Computed properties of CsRbSnBr6 (F-43m)

This crystal was derived from CsRbSnI6 (F-43m; itself made from Cs2SnI6 by substitution) by replacing I by Br.

The geometry is from PBEsol (GPAW, 550 eV cutoff) under symmetry constraints. Single-point runs followed with the hybrid HSE06 (VASP). Values from the machine-learned potential PET-OMAD-S follow a separate relaxation.

Computing times, on virtual CPUs of a shared server
Method | k-points | One run
PBEsol (GPAW) | 4×4×4 | 80 s on 2 CPUs
revTPSS (VASP) | 4×4×4 | not given
HSE06 (VASP) | 2×2×2 | not given
PET-OMAD-S | n/a | under 1 s on 1 CPU
One run is the wall time to compute the 9-atom cell from scratch, at fixed geometry with those k-points, plus any analysis of its bands, orbitals and charges, which differs between methods.

The formation energy's elemental references include the Br2 molecule.

The crystal is cubic (F-43m). Its primitive cell in JSON:
{"lattice_angstrom": [[0.0, 0.0, -7.5788], [0.0, 6.5634, -3.7894], [6.1881, 2.1878, -3.7894]], "species": ["Rb", "Sn", "Br", "Br", "Br", "Br", "Br", "Br", "Cs"], "fractional": [[0.25, 0.25, 0.25], [0.0, 0.0, 0.0], [0.2444, 0.7556, 0.7556], [0.7556, 0.7556, 0.2444], [0.2444, 0.2444, 0.7556], [0.7556, 0.2444, 0.2444], [0.2444, 0.7556, 0.2444], [0.7556, 0.2444, 0.7556], [0.75, 0.75, 0.75]]}

At 0 K, PBEsol finds no imaginary vibration at the zone centre.

Method | Band gap (eV) | Formation energy (eV/atom) | Volume per atom (Å³) | Bulk modulus (GPa)
PBEsol | 1.20 | −1.403 | 34.20 | 12
HSE06 | 2.35 | n/a | n/a | n/a
PET-OMAD-S | n/a | −1.369 | 34.19 | 11

In PBEsol the gap is direct; the valence edge is mainly Br p; the conduction edge is mainly Br p and Sn s. RevTPSS in the program VASP disagrees on the volume per atom, giving 36.90 Å³.